Relaxed structures: V3Pd

In V3Pd, every V atom was replaced by Cr or Hf. Each began in the structure of V3Pd, and the atoms and the lattice relaxed within its symmetry.

V3Pd (Pm-3n), relaxed in r2SCAN+rVV10 (VASP):
{"group": "Pm-3n", "cell": {"a": 4.773}, "sites": [["Pd", "2a", 0, 0, 0], ["V", "6c", 0, 0.5, 0.25]]}

V3Pd (Pm-3n), relaxed in SCAN+rVV10 (VASP):
{"group": "Pm-3n", "cell": {"a": 4.746}, "sites": [["Pd", "2a", 0, 0, 0], ["V", "6c", 0, 0.5, 0.25]]}

Cr3Pd (Pm-3n), relaxed in LDA (GPAW):
{"group": "Pm-3n", "cell": {"a": 4.557}, "sites": [["Cr", "6c", 0, 0.5, 0.25], ["Pd", "2a", 0, 0, 0]]}

Cr3Pd (Pm-3n), relaxed in r2SCAN+rVV10 (VASP):
{"group": "Pm-3n", "cell": {"a": 4.601}, "sites": [["Cr", "6c", 0, 0.5, 0.25], ["Pd", "2a", 0, 0, 0]]}

Cr3Pd (Pm-3n), relaxed in SCAN+rVV10 (VASP):
{"group": "Pm-3n", "cell": {"a": 4.582}, "sites": [["Cr", "6c", 0, 0.5, 0.25], ["Pd", "2a", 0, 0, 0]]}

Hf3Pd (Pm-3n), relaxed in PBEsol (VASP):
{"group": "Pm-3n", "cell": {"a": 5.351}, "sites": [["Hf", "6c", 0, 0.5, 0.25], ["Pd", "2a", 0, 0, 0]]}

Hf3Pd (Pm-3n), relaxed in LDA (GPAW):
{"group": "Pm-3n", "cell": {"a": 5.305}, "sites": [["Hf", "6c", 0, 0.5, 0.25], ["Pd", "2a", 0, 0, 0]]}

Hf3Pd (Pm-3n), relaxed in r2SCAN+rVV10 (VASP):
{"group": "Pm-3n", "cell": {"a": 5.382}, "sites": [["Hf", "6c", 0, 0.5, 0.25], ["Pd", "2a", 0, 0, 0]]}

Hf3Pd (Pm-3n), relaxed in SCAN+rVV10 (VASP):
{"group": "Pm-3n", "cell": {"a": 5.333}, "sites": [["Hf", "6c", 0, 0.5, 0.25], ["Pd", "2a", 0, 0, 0]]}

Cr3Pd (Pm-3n), held on the lattice of V3Pd, spin-polarized, relaxed in r2SCAN (VASP):
{"group": "Pm-3n", "cell": {"a": 4.786}, "sites": [["Cr", "6c", 0, 0.5, 0.25], ["Pd", "2a", 0, 0, 0]]}

Cr3Pd (Pm-3n), held on the lattice of V3Pd, spin-polarized, relaxed in PBEsol (VASP):
{"group": "Pm-3n", "cell": {"a": 4.751}, "sites": [["Cr", "6c", 0, 0.5, 0.25], ["Pd", "2a", 0, 0, 0]]}

Cr3Pd (Pm-3n), held on the lattice of V3Pd, spin-polarized, relaxed in LDA (GPAW):
{"group": "Pm-3n", "cell": {"a": 4.709}, "sites": [["Cr", "6c", 0, 0.5, 0.25], ["Pd", "2a", 0, 0, 0]]}

Cr3Pd (Pm-3n), held on the lattice of V3Pd, spin-polarized, relaxed in r2SCAN+rVV10 (VASP):
{"group": "Pm-3n", "cell": {"a": 4.773}, "sites": [["Cr", "6c", 0, 0.5, 0.25], ["Pd", "2a", 0, 0, 0]]}

Cr3Pd (Pm-3n), held on the lattice of V3Pd, spin-polarized, relaxed in SCAN+rVV10 (VASP):
{"group": "Pm-3n", "cell": {"a": 4.746}, "sites": [["Cr", "6c", 0, 0.5, 0.25], ["Pd", "2a", 0, 0, 0]]}
